Relaxed structures: Hf2SnSSe5

In Hf2SnSSe5, every Sn atom was replaced by V, W or Pt. Each began in the structure of Hf2SnSSe5, and the atoms and the lattice relaxed within its symmetry.

Hf2SnSSe5 (P3m1), relaxed in r2SCAN+rVV10:
{"group": "P3m1", "cell": {"a": 3.754, "c": 18.55}, "sites": [["Hf", "1b", "1/3", "2/3", 0.3313], ["Hf", "1b", "1/3", "2/3", 0.9954], ["S", "1a", 0, 0, 0.9223], ["Se", "1a", 0, 0, 0.2474], ["Se", "1a", 0, 0, 0.5831], ["Se", "1c", "2/3", "1/3", 0.0806], ["Se", "1c", "2/3", "1/3", 0.4153], ["Se", "1c", "2/3", "1/3", 0.7554], ["Sn", "1b", "1/3", "2/3", 0.6692]]}

Hf2VSSe5 (P3m1), spin-polarized, unstable to distortion according to a learned potential, relaxed in rVV10:
{"group": "P3m1", "cell": {"a": 3.68, "c": 18.193}, "sites": [["Hf", "1b", "1/3", "2/3", 0.3367], ["Hf", "1b", "1/3", "2/3", 0.9896], ["S", "1a", 0, 0, 0.9114], ["Se", "1a", 0, 0, 0.2467], ["Se", "1a", 0, 0, 0.5892], ["Se", "1c", "2/3", "1/3", 0.0809], ["Se", "1c", "2/3", "1/3", 0.4267], ["Se", "1c", "2/3", "1/3", 0.7495], ["V", "1b", "1/3", "2/3", 0.6694]]}

Hf2WSSe5 (P3m1), unstable to distortion according to a learned potential, relaxed in r2SCAN+rVV10:
{"group": "P3m1", "cell": {"a": 3.612, "c": 18.399}, "sites": [["Hf", "1b", "1/3", "2/3", 0.3353], ["Hf", "1b", "1/3", "2/3", 0.9915], ["S", "1a", 0, 0, 0.9138], ["Se", "1a", 0, 0, 0.2476], ["Se", "1a", 0, 0, 0.5865], ["Se", "1c", "2/3", "1/3", 0.0804], ["Se", "1c", "2/3", "1/3", 0.4234], ["Se", "1c", "2/3", "1/3", 0.7521], ["W", "1b", "1/3", "2/3", 0.6693]]}

Hf2WSSe5 (P3m1), unstable to distortion according to a learned potential, relaxed in rVV10:
{"group": "P3m1", "cell": {"a": 3.659, "c": 18.395}, "sites": [["Hf", "1b", "1/3", "2/3", 0.3352], ["Hf", "1b", "1/3", "2/3", 0.991], ["S", "1a", 0, 0, 0.9126], ["Se", "1a", 0, 0, 0.2459], ["Se", "1a", 0, 0, 0.585], ["Se", "1c", "2/3", "1/3", 0.0816], ["Se", "1c", "2/3", "1/3", 0.4249], ["Se", "1c", "2/3", "1/3", 0.7542], ["W", "1b", "1/3", "2/3", 0.6696]]}

Hf2PtSSe5 (P3m1), relaxed in rVV10:
{"group": "P3m1", "cell": {"a": 3.769, "c": 17.752}, "sites": [["Hf", "1b", "1/3", "2/3", 0.3391], ["Hf", "1b", "1/3", "2/3", 0.9871], ["Pt", "1b", "1/3", "2/3", 0.6692], ["S", "1a", 0, 0, 0.9092], ["Se", "1a", 0, 0, 0.2491], ["Se", "1a", 0, 0, 0.5936], ["Se", "1c", "2/3", "1/3", 0.0786], ["Se", "1c", "2/3", "1/3", 0.4293], ["Se", "1c", "2/3", "1/3", 0.7449]]}

Hf2VSSe5 (P3m1), held on the lattice of Hf2SnSSe5, spin-polarized, relaxed in r2SCAN+rVV10:
{"group": "P3m1", "cell": {"a": 3.755, "c": 18.545}, "sites": [["Hf", "1b", "1/3", "2/3", 0.3384], ["Hf", "1b", "1/3", "2/3", 0.9891], ["S", "1a", 0, 0, 0.9157], ["Se", "1a", 0, 0, 0.2541], ["Se", "1a", 0, 0, 0.5936], ["Se", "1c", "2/3", "1/3", 0.0746], ["Se", "1c", "2/3", "1/3", 0.4227], ["Se", "1c", "2/3", "1/3", 0.7432], ["V", "1b", "1/3", "2/3", 0.6686]]}

Hf2VSSe5 (P3m1), held on the lattice of Hf2SnSSe5, spin-polarized, relaxed in rVV10:
{"group": "P3m1", "cell": {"a": 3.812, "c": 18.459}, "sites": [["Hf", "1b", "1/3", "2/3", 0.338], ["Hf", "1b", "1/3", "2/3", 0.9887], ["S", "1a", 0, 0, 0.9149], ["Se", "1a", 0, 0, 0.252], ["Se", "1a", 0, 0, 0.5926], ["Se", "1c", "2/3", "1/3", 0.0763], ["Se", "1c", "2/3", "1/3", 0.424], ["Se", "1c", "2/3", "1/3", 0.7448], ["V", "1b", "1/3", "2/3", 0.6688]]}
